Computed properties of Ba3SrSe3Te (Immm)

Ba3SrSe3Te was modelled from Ba4Se3Te (I4/mmm) by replacing 25% of the Ba by Sr in an ordered pattern.

How was it computed?
The geometry is from HSE06 (VASP, 520 eV cutoff) under symmetry constraints. Values from r2SCAN (VASP) and the machine-learned potential PET-OMAD-S follow a separate relaxation.

Computing times, on virtual CPUs of a shared Intel Xeon server
Method | k-points | One run
HSE06 (VASP) | 2×2×2 | 4.3 min on 6 CPUs
r2SCAN (VASP) | 6×6×6 | 3.9 min on 16 CPUs
PET-OMAD-S | n/a | under 1 s on 1 CPU
One run is the wall time to compute the 8-atom cell from scratch, at fixed geometry with those k-points, plus any analysis of its bands, orbitals and charges, which differs between methods. Semilocal runs correct the energies, forces and stresses of HSE06 (VASP) for a coarse k-mesh, and a single run's time leaves them out.

Spin-orbit coupling is left out of the properties listed below, though the crystal holds Te. The HSE06 k-mesh is coarse, which can put its gap about 0.1 eV off.

What does the calculation predict?
Band gap (eV): HSE06 gives 2.70, r2SCAN gives 2.30
Formation energy (eV/atom): HSE06 gives −2.194, r2SCAN gives −2.281, PET-OMAD-S gives −1.939
Volume per atom (Å³): HSE06 gives 36.91, r2SCAN gives 37.16, PET-OMAD-S gives 35.68
Bulk modulus (GPa): HSE06 gives 37, r2SCAN gives 37, PET-OMAD-S gives 37

In HSE06 the gap is nearly direct; the valence edge is mainly Se p and Te p; the conduction edge is mainly Ba d and Sr d.

What is known of its stability?
At 0 K, PBEsol in the program GPAW finds no imaginary vibration at the zone centre. Its HSE06 energy of mixing from Ba4Se3Te and Sr4Se3Te in the I4/mmm structure is +9 meV/atom.

Where are the atoms?
The crystal is orthorhombic (Immm). Its primitive cell in JSON:
{"lattice_angstrom": [[-3.3451, 3.3145, 6.6576], [3.3451, -3.3145, 6.6576], [3.3451, 3.3145, -6.6576]], "species": ["Se", "Se", "Se", "Te", "Sr", "Ba", "Ba", "Ba"], "fractional": [[0.5, 0.5, 0.0], [0.7428, 0.2428, 0.5], [0.2572, 0.7572, 0.5], [0.0, 0.0, 0.0], [0.5, 0.0, 0.5], [0.0, 0.5, 0.5], [0.2585, 0.2585, 0.0], [0.7415, 0.7415, 0.0]]}